Relaxed structures: Sn2Ge7Si3

Shear strain was applied to Sn2Ge7Si3 between [1-100] and [11-20]. The strain is the decrease of the right angle between them, in hundredths of a radian. Indices refer to the conventional cell of the ordered crystal (P3m1). Only the atoms relaxed in the strained cells.

Sn2Ge7Si3 (P3m1), relaxed in r2SCAN (our DFT code):
{"group": "P3m1", "cell": {"a": 4.063, "c": 20.149}, "sites": [["Ge", "1b", "1/3", "2/3", 0.1788], ["Ge", "1b", "1/3", "2/3", 0.5136], ["Ge", "1b", "1/3", "2/3", 0.8583], ["Ge", "1b", "1/3", "2/3", 0.9811], ["Ge", "1c", "2/3", "1/3", 0.0212], ["Ge", "1c", "2/3", "1/3", 0.6966], ["Ge", "1c", "2/3", "1/3", 0.8184], ["Si", "1c", "2/3", "1/3", 0.1414], ["Si", "1c", "2/3", "1/3", 0.3588], ["Si", "1c", "2/3", "1/3", 0.4761], ["Sn", "1b", "1/3", "2/3", 0.3105], ["Sn", "1b", "1/3", "2/3", 0.6452]]}

Sn2Ge7Si3 (P3m1), relaxed in PBEsol (our DFT code):
{"group": "P3m1", "cell": {"a": 4.057, "c": 20.103}, "sites": [["Ge", "1b", "1/3", "2/3", 0.1787], ["Ge", "1b", "1/3", "2/3", 0.5132], ["Ge", "1b", "1/3", "2/3", 0.8584], ["Ge", "1b", "1/3", "2/3", 0.9814], ["Ge", "1c", "2/3", "1/3", 0.0213], ["Ge", "1c", "2/3", "1/3", 0.6965], ["Ge", "1c", "2/3", "1/3", 0.8185], ["Si", "1c", "2/3", "1/3", 0.1417], ["Si", "1c", "2/3", "1/3", 0.3587], ["Si", "1c", "2/3", "1/3", 0.4761], ["Sn", "1b", "1/3", "2/3", 0.3105], ["Sn", "1b", "1/3", "2/3", 0.6448]]}

Sn2Ge7Si3 (P3m1), relaxed in SG4 (VASP):
{"group": "P3m1", "cell": {"a": 4.042, "c": 20.043}, "sites": [["Ge", "1b", "1/3", "2/3", 0.1785], ["Ge", "1b", "1/3", "2/3", 0.5129], ["Ge", "1b", "1/3", "2/3", 0.8586], ["Ge", "1b", "1/3", "2/3", 0.9816], ["Ge", "1c", "2/3", "1/3", 0.0215], ["Ge", "1c", "2/3", "1/3", 0.6968], ["Ge", "1c", "2/3", "1/3", 0.8188], ["Si", "1c", "2/3", "1/3", 0.1418], ["Si", "1c", "2/3", "1/3", 0.3588], ["Si", "1c", "2/3", "1/3", 0.476], ["Sn", "1b", "1/3", "2/3", 0.3103], ["Sn", "1b", "1/3", "2/3", 0.6445]]}

Sn2Ge7Si3 (P3m1), relaxed in r2SCAN+SOC (our DFT code):
{"group": "P3m1", "cell": {"a": 4.06, "c": 20.143}, "sites": [["Ge", "1b", "1/3", "2/3", 0.1788], ["Ge", "1b", "1/3", "2/3", 0.5139], ["Ge", "1b", "1/3", "2/3", 0.8582], ["Ge", "1b", "1/3", "2/3", 0.981], ["Ge", "1c", "2/3", "1/3", 0.0212], ["Ge", "1c", "2/3", "1/3", 0.6965], ["Ge", "1c", "2/3", "1/3", 0.8184], ["Si", "1c", "2/3", "1/3", 0.1414], ["Si", "1c", "2/3", "1/3", 0.3587], ["Si", "1c", "2/3", "1/3", 0.476], ["Sn", "1b", "1/3", "2/3", 0.3105], ["Sn", "1b", "1/3", "2/3", 0.6455]]}

Sn2Ge7Si3 (P3m1), +1.5% shear strain between [1-100] and [11-20], relaxed in r2SCAN (our DFT code):
12
Lattice="3.534 2.0579 0 -3.5035 2.0052 0 0 0 20.1486" pbc="T T T"
Ge 1.188 2.044 0.427
Si 1.187 2.043 2.849
Ge -1.158 2.017 3.601
Sn -1.158 2.017 6.256
Si 1.188 2.049 7.228
Si 1.187 2.04 9.59
Ge -1.159 2.014 10.353
Sn -1.156 2.017 13.006
Ge 1.19 2.053 14.035
Ge 1.189 2.048 16.489
Ge -1.157 2.019 17.292
Ge -1.158 2.017 19.766

Sn2Ge7Si3 (P3m1), +1.5% shear strain between [1-100] and [11-20], relaxed in PBEsol (our DFT code):
12
Lattice="3.529 2.055 0 -3.4985 2.0023 0 0 0 20.1032" pbc="T T T"
Ge 1.186 2.042 0.429
Si 1.186 2.04 2.849
Ge -1.156 2.014 3.593
Sn -1.156 2.015 6.242
Si 1.186 2.046 7.212
Si 1.186 2.039 9.57
Ge -1.156 2.013 10.318
Sn -1.156 2.017 12.962
Ge 1.187 2.048 14.003
Ge 1.187 2.042 16.456
Ge -1.156 2.014 17.256
Ge -1.156 2.015 19.73

Sn2Ge7Si3 (P3m1), +1.5% shear strain between [1-100] and [11-20], relaxed in SG4 (VASP):
12
Lattice="3.5167 2.0478 0 -3.4863 1.9953 0 0 0 20.0414" pbc="T T T"
Ge 1.184 2.034 0.432
Si 1.179 2.039 2.842
Ge -1.154 2.011 3.575
Sn -1.157 2.015 6.217
Si 1.177 2.047 7.191
Si 1.18 2.035 9.536
Ge -1.153 2.006 10.278
Sn -1.15 2.003 12.916
Ge 1.185 2.036 13.968
Ge 1.187 2.028 16.412
Ge -1.146 1.999 17.209
Ge -1.15 2.006 19.673

Sn2Ge7Si3 (P3m1), +1.5% shear strain between [1-100] and [11-20], relaxed in r2SCAN+SOC (our DFT code):
12
Lattice="3.5315 2.0565 0 -3.501 2.0038 0 0 0 20.1428" pbc="T T T"
Ge 1.187 2.043 0.427
Si 1.187 2.041 2.849
Ge -1.157 2.015 3.601
Sn -1.157 2.015 6.254
Si 1.187 2.046 7.226
Si 1.187 2.04 9.588
Ge -1.157 2.014 10.351
Sn -1.157 2.016 13.002
Ge 1.187 2.051 14.03
Ge 1.187 2.046 16.484
Ge -1.157 2.018 17.286
Ge -1.157 2.016 19.76

Sn2Ge7Si3 (P3m1), +3% shear strain between [1-100] and [11-20], relaxed in r2SCAN (our DFT code):
12
Lattice="3.5492 2.0843 0 -3.4883 1.9788 0 0 0 20.1486" pbc="T T T"
Ge 1.203 2.058 0.427
Si 1.203 2.054 2.85
Ge -1.143 2.003 3.601
Sn -1.142 2.002 6.256
Si 1.203 2.064 7.228
Si 1.202 2.051 9.59
Ge -1.143 1.999 10.353
Sn -1.142 2.004 13.006
Ge 1.204 2.072 14.034
Ge 1.204 2.062 16.489
Ge -1.142 2.006 17.292
Ge -1.142 2.004 19.766

Sn2Ge7Si3 (P3m1), +3% shear strain between [1-100] and [11-20], relaxed in PBEsol (our DFT code):
12
Lattice="3.5442 2.0814 0 -3.4833 1.976 0 0 0 20.1032" pbc="T T T"
Ge 1.202 2.053 0.432
Si 1.197 2.058 2.849
Ge -1.144 2.002 3.589
Sn -1.147 2.008 6.238
Si 1.196 2.073 7.214
Si 1.197 2.055 9.568
Ge -1.144 1.997 10.309
Sn -1.138 1.992 12.95
Ge 1.207 2.063 14.01
Ge 1.21 2.052 16.461
Ge -1.133 1.992 17.263
Ge -1.14 1.997 19.733

Sn2Ge7Si3 (P3m1), +3% shear strain between [1-100] and [11-20], relaxed in SG4 (VASP):
12
Lattice="3.5318 2.0741 0 -3.4712 1.9691 0 0 0 20.0414" pbc="T T T"
Ge 1.199 2.047 0.434
Si 1.195 2.051 2.842
Ge -1.137 1.995 3.573
Sn -1.14 1.999 6.214
Si 1.194 2.064 7.193
Si 1.194 2.048 9.538
Ge -1.139 1.99 10.271
Sn -1.141 1.99 12.906
Ge 1.197 2.06 13.972
Ge 1.206 2.042 16.415
Ge -1.128 1.982 17.213
Ge -1.135 1.99 19.676

Sn2Ge7Si3 (P3m1), +3% shear strain between [1-100] and [11-20], relaxed in r2SCAN+SOC (our DFT code):
12
Lattice="3.5467 2.0829 0 -3.4858 1.9774 0 0 0 20.1428" pbc="T T T"
Ge 1.202 2.056 0.427
Si 1.202 2.052 2.849
Ge -1.141 2.001 3.601
Sn -1.141 2 6.254
Si 1.203 2.062 7.226
Si 1.202 2.05 9.588
Ge -1.142 1.998 10.351
Sn -1.141 2.004 13.002
Ge 1.203 2.071 14.03
Ge 1.202 2.06 16.484
Ge -1.141 2.005 17.286
Ge -1.141 2.003 19.76

Sn2Ge7Si3 (P3m1), +4.5% shear strain between [1-100] and [11-20], relaxed in r2SCAN (our DFT code):
12
Lattice="3.5645 2.1107 0 -3.473 1.9524 0 0 0 20.1486" pbc="T T T"
Ge 1.218 2.071 0.427
Si 1.218 2.065 2.85
Ge -1.127 1.988 3.601
Sn -1.126 1.987 6.256
Si 1.219 2.08 7.228
Si 1.217 2.062 9.59
Ge -1.128 1.985 10.352
Sn -1.127 1.992 13.005
Ge 1.218 2.091 14.034
Ge 1.219 2.076 16.489
Ge -1.126 1.993 17.292
Ge -1.126 1.99 19.766

Sn2Ge7Si3 (P3m1), +4.5% shear strain between [1-100] and [11-20], relaxed in PBEsol (our DFT code):
12
Lattice="3.5594 2.1077 0 -3.4681 1.9496 0 0 0 20.1032" pbc="T T T"
Ge 1.216 2.069 0.432
Si 1.215 2.064 2.849
Ge -1.124 1.979 3.583
Sn -1.127 1.982 6.231
Si 1.216 2.084 7.216
Si 1.211 2.072 9.569
Ge -1.129 1.985 10.307
Sn -1.127 1.985 12.95
Ge 1.219 2.089 14.014
Ge 1.223 2.071 16.464
Ge -1.119 1.982 17.267
Ge -1.125 1.983 19.737

Sn2Ge7Si3 (P3m1), +4.5% shear strain between [1-100] and [11-20], relaxed in SG4 (VASP):
12
Lattice="3.547 2.1004 0 -3.456 1.9428 0 0 0 20.0414" pbc="T T T"
Ge 1.211 2.064 0.434
Si 1.213 2.057 2.842
Ge -1.117 1.97 3.564
Sn -1.127 1.977 6.204
Si 1.207 2.08 7.193
Si 1.206 2.066 9.536
Ge -1.124 1.976 10.267
Sn -1.125 1.978 12.906
Ge 1.212 2.083 13.978
Ge 1.221 2.061 16.421
Ge -1.112 1.972 17.22
Ge -1.12 1.975 19.683

Sn2Ge7Si3 (P3m1), +4.5% shear strain between [1-100] and [11-20], relaxed in r2SCAN+SOC (our DFT code):
12
Lattice="3.562 2.1092 0 -3.4706 1.951 0 0 0 20.1428" pbc="T T T"
Ge 1.217 2.069 0.427
Si 1.217 2.064 2.849
Ge -1.126 1.986 3.6
Sn -1.126 1.985 6.253
Si 1.218 2.079 7.226
Si 1.216 2.061 9.587
Ge -1.127 1.983 10.349
Sn -1.127 1.991 13.001
Ge 1.217 2.09 14.031
Ge 1.218 2.074 16.484
Ge -1.125 1.991 17.287
Ge -1.126 1.989 19.761
